Ag8TeF6 (R-3)

This crystal was derived from Ag8SF6 (R-3) by replacing S by Te.

We optimised the atoms and lattice with plane-wave r2SCAN in our DFT code, keeping the symmetry. For comparison we relaxed it with PBEsol (our DFT code) and the machine-learned potential SevenNet-0.

Computing times, on virtual CPUs of a shared AMD EPYC server
Method | k-points | One run
r2SCAN (our DFT code) | 6×6×6 | 96 s on 1 CPU
r2SCAN (VASP) | 6×6×6 | not given
PBEsol (our DFT code) | 6×6×6 | 68 s on 1 CPU
MS1 (VASP) | 6×6×6 | not given
SevenNet-0 | n/a | under 1 s on 1 CPU
One run is the wall time to compute the 15-atom cell from scratch, at fixed geometry with those k-points, plus any analysis of its bands, orbitals and charges, which differs between methods.

An atom moved by 1.2 Å as the cell relaxed, so its bonds may not be those that it was built with. The density of states is a broadened average over interpolated bands, and can be 20% or more from the value at the Fermi level itself.

The crystal is trigonal (R-3). Its primitive cell in POSCAR format:
Ag8TeF6
1.0
4.2628 2.4611 3.7946
-4.2628 2.4611 3.7946
0 -4.9222 3.7946
F Te Ag
6 1 8
Direct
0.6211 0.82 0.4073
0.3789 0.18 0.5927
0.4073 0.6211 0.82
0.5927 0.3789 0.18
0.82 0.4073 0.6211
0.18 0.5927 0.3789
0 0 0
0.2486 0.2486 0.2486
0.7514 0.7514 0.7514
0.132 0.4024 0.8199
0.868 0.5976 0.1801
0.8199 0.132 0.4024
0.1801 0.868 0.5976
0.4024 0.8199 0.132
0.5976 0.1801 0.868

Formation energy (eV/atom): r2SCAN gives −0.975, PBEsol gives −0.766, SevenNet-0 gives −0.853
Volume per atom (Å³): r2SCAN gives 15.92, PBEsol gives 15.43, SevenNet-0 gives 16.27
Bulk modulus (GPa): PBEsol gives 57, SevenNet-0 gives 55
Density of states within 0.4 eV of E_F (states/eV per atom): r2SCAN gives 0.16, PBEsol gives 0.15

It has no band gap in r2SCAN, and the states at the Fermi level are mainly Ag d and Te p. r2SCAN+SOC in our DFT code has no result, as its electronic state failed the program's own checks. The hybrid HISS in our DFT code has no result, as it relaxes the crystal to another structure.

At 0 K, PBEsol finds it unstable, with imaginary vibration at the zone centre (down to 32i cm⁻¹).